Monoclinic CuAlBr4 from first principles

This crystal was derived from CuGaBr4 (C2/m; itself made from CdCl2 by substitution) by replacing Ga by Al.

Method
Structure relaxed by PBE+D3(BJ) in the program VASP. Relaxed separately: the machine-learned potential MACE-MPA-0+D3(BJ).

Computing times, on virtual CPUs of a shared server
Method | k-points | One run
PBE+D3(BJ) (VASP) | 7×7×4 | 2.6 min on 1 CPU
MACE-MPA-0+D3(BJ) | n/a | under 1 s on 1 CPU
One run is the wall time to compute the 6-atom cell from scratch, at fixed geometry with those k-points, plus any analysis of its bands, orbitals and charges, which differs between methods.

The formation energy's elemental references include the Br2 molecule.

Structure
The crystal is monoclinic (C2/m). Its primitive cell in JSON:
{"lattice_angstrom": [[6.2231, -1.8428, 0.0209], [6.2231, 1.8428, 0.0209], [-1.1827, 0.0, 6.385]], "species": ["Cu", "Al", "Br", "Br", "Br", "Br"], "fractional": [[0.0, 0.0, 0.0], [0.5, 0.5, 0.5], [0.8791, 0.8791, 0.6121], [0.6144, 0.6144, 0.8507], [0.3856, 0.3856, 0.1493], [0.1209, 0.1209, 0.3879]]}

Stability
At 0 K, MACE-MPA-0+D3(BJ) finds almost no stiffness against one strain.

Properties
Band gap (eV): PBE+D3(BJ) gives 1.23
Formation energy (eV/atom): PBE+D3(BJ) gives −0.936, MACE-MPA-0+D3(BJ) gives −1.011
Volume per atom (Å³): PBE+D3(BJ) gives 24.42, MACE-MPA-0+D3(BJ) gives 24.65
Harmonic-mean electron mass (m_e): PBE+D3(BJ) gives 0.357

In PBE+D3(BJ) the gap is indirect; the valence edge is mainly Cu d and Br p; the conduction edge is mainly Al s, Br p and Br s. Local-orbital LDA in the program SIESTA disagrees on the harmonic-mean electron mass, giving 0.714 m_e.

Experiment
A sample of this composition has been made, with a cell that fits P-42c (Martin et al., 1998).